Relaxed structures: BaCaZnTe3

Shear strain was applied to BaCaZnTe3 between [001] and [100]. The strain is the decrease of the right angle between them, in hundredths of a radian. Indices refer to the conventional cell of the ordered crystal (Cmcm). Only the atoms relaxed in the strained cells.

BaCaZnTe3 (Cmcm), +2.25% shear strain between [001] and [100], relaxed in r2SCAN:
{"group": "C2/c", "cell": {"a": 4.523, "b": 15.07, "c": 11.865, "beta": 91.29}, "sites": [["Ba", "4e", 0, 0.249, 0.75], ["Ca", "4a", 0, 0, 0], ["Te", "4e", 0, 0.0699, 0.25], ["Te", "8f", 0.0017, 0.3617, 0.4309], ["Zn", "4e", 0, 0.4636, 0.25]]}

BaCaZnTe3 (Cmcm), +2.25% shear strain between [001] and [100], relaxed in PBEsol:
{"group": "C2/c", "cell": {"a": 4.457, "b": 14.745, "c": 11.634, "beta": 91.29}, "sites": [["Ba", "4e", 0, 0.2489, 0.75], ["Ca", "4a", 0, 0, 0], ["Te", "4e", 0, 0.0709, 0.25], ["Te", "8f", 0.0022, 0.3585, 0.4337], ["Zn", "4e", 0, 0.4628, 0.25]]}

BaCaZnTe3 (Cmcm), +4.5% shear strain between [001] and [100], relaxed in r2SCAN:
{"group": "C2/c", "cell": {"a": 4.524, "b": 15.07, "c": 11.867, "beta": 92.58}, "sites": [["Ba", "4e", 0, 0.2494, 0.75], ["Ca", "4a", 0, 0, 0], ["Te", "4e", 0, 0.0697, 0.25], ["Te", "8f", 0.0034, 0.3616, 0.4309], ["Zn", "4e", 0, 0.4633, 0.25]]}

BaCaZnTe3 (Cmcm), +4.5% shear strain between [001] and [100], relaxed in PBEsol:
{"group": "C2/c", "cell": {"a": 4.457, "b": 14.745, "c": 11.636, "beta": 92.58}, "sites": [["Ba", "4e", 0, 0.2493, 0.75], ["Ca", "4a", 0, 0, 0], ["Te", "4e", 0, 0.0707, 0.25], ["Te", "8f", 0.0043, 0.3584, 0.4338], ["Zn", "4e", 0, 0.4626, 0.25]]}

BaCaZnTe3 (Cmcm), +6.75% shear strain between [001] and [100], relaxed in r2SCAN:
{"group": "C2/c", "cell": {"a": 4.525, "b": 15.07, "c": 11.871, "beta": 93.87}, "sites": [["Ba", "4e", 0, 0.25, 0.75], ["Ca", "4a", 0, 0, 0], ["Te", "4e", 0, 0.0694, 0.25], ["Te", "8f", 0.0051, 0.3614, 0.431], ["Zn", "4e", 0, 0.4629, 0.25]]}

BaCaZnTe3 (Cmcm), +6.75% shear strain between [001] and [100], relaxed in PBEsol:
{"group": "C2/c", "cell": {"a": 4.459, "b": 14.745, "c": 11.64, "beta": 93.87}, "sites": [["Ba", "4e", 0, 0.2499, 0.75], ["Ca", "4a", 0, 0, 0], ["Te", "4e", 0, 0.0703, 0.25], ["Te", "8f", 0.0064, 0.3582, 0.4339], ["Zn", "4e", 0, 0.4621, 0.25]]}
